Computed properties of Ta4IrRhAl6 (P-3m1)

This crystal was built from Nb2IrAl3 (P63/mmc) by replacing 50% of the Ir by Rh in an ordered pattern, then replacing Nb by Ta.

We optimised the atoms and lattice with plane-wave r2SCAN in VASP, keeping the symmetry. For comparison we relaxed it with PBEsol (GPAW) and the machine-learned potential PET-OMAD-S.

Computing times, on virtual CPUs of a shared Intel Xeon server
Method | k-points | One run
r2SCAN (VASP) | 8×8×4 | not given
r2SCAN (GPAW) | 8×8×4 | 17 min on 8 CPUs
PBEsol (GPAW) | 8×8×4 | 2.1 min on 6 CPUs
PET-OMAD-S | n/a | under 1 s on 1 CPU
One run is the wall time to compute the 12-atom cell from scratch, at fixed geometry with those k-points, plus any analysis of its bands, orbitals and charges, which differs between methods.

The density of states is a broadened average over interpolated bands, and can be 20% or more from the value at the Fermi level itself.

Property | r2SCAN | PBEsol | PET-OMAD-S
Formation energy (eV/atom) | −0.648 | −0.550 | −0.556
Volume per atom (Å³) | 15.23 | 15.15 | 15.11
Bulk modulus (GPa) | n/a | n/a | 175
Density of states within 0.4 eV of E_F (states/eV per atom) | 0.51 | 0.54 | n/a

It has no band gap in r2SCAN.

At 0 K, PET-OMAD-S finds no imaginary vibration in a supercell of 48 atoms.

The crystal is trigonal (P-3m1). Its primitive cell in extended XYZ format, in Å:
12
Lattice="5.1373 0 0 -2.5687 4.449 0 0 0 7.9973" pbc="T T T"
Al 2.569 2.939 1.984
Al 0 1.51 6.013
Al -1.261 3.694 6.013
Al 3.83 0.755 1.984
Al 1.307 0.755 1.984
Al 1.261 3.694 6.013
Ta 0 2.966 0.567
Ta 2.569 1.483 7.431
Ta 2.569 1.483 4.561
Ta 0 2.966 3.436
Rh 0 0 0
Ir 0 0 3.999